Relaxed structures: ZnBi2SnO6

A uniaxial stress strained ZnBi2SnO6 along [11-20]. Positive strain is tensile. The atoms and the rest of the lattice relaxed, so that the only stress is the imposed one.

ZnBi2SnO6 (R3), +0.5% uniaxial strain along [11-20], relaxed in PBEsol (VASP):
10
Lattice="2.867 -1.6317 4.7272 -0.0036 3.2977 4.7413 -2.8737 -1.6315 4.7313" pbc="T T T"
Bi 0.001 0.002 0.029
Zn -0.007 0.019 3.238
O -1.291 -1.988 6.395
O 2.386 -0.095 6.406
O -1.116 2.113 6.42
Bi -0.008 0.023 7.089
O 1.045 -1.163 8.775
O -1.552 -0.292 8.763
O 0.501 1.515 8.767
Sn -0.006 0.027 10.202

ZnBi2SnO6 (R3), +1% uniaxial strain along [11-20], relaxed in PBEsol (VASP):
10
Lattice="2.8776 -1.6158 4.7191 -0.0082 3.2974 4.747 -2.8917 -1.6145 4.7282" pbc="T T T"
Bi 0.003 0.004 0.03
Zn -0.016 0.036 3.24
O -1.303 -1.97 6.381
O 2.393 -0.089 6.401
O -1.133 2.114 6.429
Bi -0.018 0.045 7.086
O 1.044 -1.144 8.778
O -1.557 -0.272 8.754
O 0.497 1.533 8.762
Sn -0.013 0.053 10.198

ZnBi2SnO6 (R3), +1.5% uniaxial strain along [11-20], relaxed in PBEsol (VASP):
10
Lattice="2.8876 -1.6019 4.7116 -0.0144 3.2967 4.7528 -2.9103 -1.5983 4.7267" pbc="T T T"
Bi 0.004 0.007 0.032
Zn -0.025 0.052 3.243
O -1.315 -1.953 6.369
O 2.4 -0.084 6.396
O -1.152 2.116 6.439
Bi -0.031 0.065 7.085
O -1.564 -0.254 8.746
O 1.042 -1.126 8.781
O 0.492 1.549 8.758
Sn -0.022 0.077 10.195

ZnBi2SnO6 (R3), +1.5% uniaxial strain along [11-20], other dimensions held, relaxed in PBEsol (VASP):
10
Lattice="2.8989 -1.649 4.7358 0 3.2979 4.7358 -2.8989 -1.649 4.7358" pbc="T T T"
Bi 0.002 -0.002 0.045
Zn -0.007 0.014 3.253
O -1.303 -2.012 6.393
O 2.417 -0.107 6.408
O -1.126 2.102 6.41
Bi -0.003 0.006 7.101
O 1.057 -1.189 8.776
O -1.55 -0.316 8.76
O 0.509 1.498 8.767
Sn 0.003 0.004 10.207
